Crystal record: Cs4K2Rb2SeS3 (Fmm2)

Cs4K2Rb2SeS3 was modelled from CsRbTe (F-43m) by replacing 50% of the Rb by K in an ordered pattern, then replacing Te by S, then replacing 25% of the S by Se in an ordered pattern.

The DFT code relaxed the cell in HSE06, with the DFT code's soft PAW datasets, plane waves to 420 eV, Gaussian smearing of 0.02 eV, and energies, forces and stresses corrected to twice the k-points along each axis by r2SCAN's change. That geometry also served for r2SCAN+rVV10+SOC. A copy was also relaxed with r2SCAN.

Computing times, on virtual CPUs of a shared Intel Xeon server
Method | k-points | One run
HSE06 | 2×2×2 | 2.6 min on 1 CPU
r2SCAN | 4×4×4 | 3.6 min on 1 CPU
r2SCAN+rVV10+SOC | 4×4×4 | 2.7 min on 4 CPUs
HISS | 2×2×2 | 3.1 min on 1 CPU
One run is the wall time to compute the 12-atom cell from scratch, at fixed geometry with those k-points, plus any analysis of its bands, orbitals and charges, which differs between methods. Semilocal runs correct the energies, forces and stresses of HSE06 and HISS for a coarse k-mesh, and a single run's time leaves them out.

The formation energy's elemental references include the S8 molecule. The HSE06 k-mesh is coarse, which can put its gap about 0.05 eV off.

The crystal is orthorhombic (Fmm2). Its primitive cell in extended XYZ format, in Å:
12
Lattice="7.994 -0.0077 0 0.0077 -7.994 0 -4.0008 4.0008 -7.9897" pbc="T T T"
K 3.984 -4.018 -4.005
K 0.017 0.017 -4.005
Rb -0.02 -3.973 -7.976
Rb -3.973 -0.02 -7.976
Se 5.997 -2.004 -2.042
S 2.004 -5.997 -2.029
S -2 2 -5.96
S 2 -2 -5.96
Cs -3.958 -3.958 -7.95
Cs -0.035 -0.035 -7.95
Cs 0.048 -4.041 -4.032
Cs 3.953 0.04 -4.032

Method | Band gap (eV) | Formation energy (eV/atom) | Volume per atom (Å³) | Harmonic-mean electron mass (m_e)
HSE06 | 2.75 | −1.100 | 42.55 | n/a
r2SCAN | 2.23 | −1.227 | 42.43 | 0.360
r2SCAN+rVV10+SOC | 2.08 | n/a | n/a | n/a

In HSE06 the gap is nearly direct in this ordered cell.

At 0 K, HSE06 finds no imaginary vibration at the zone centre.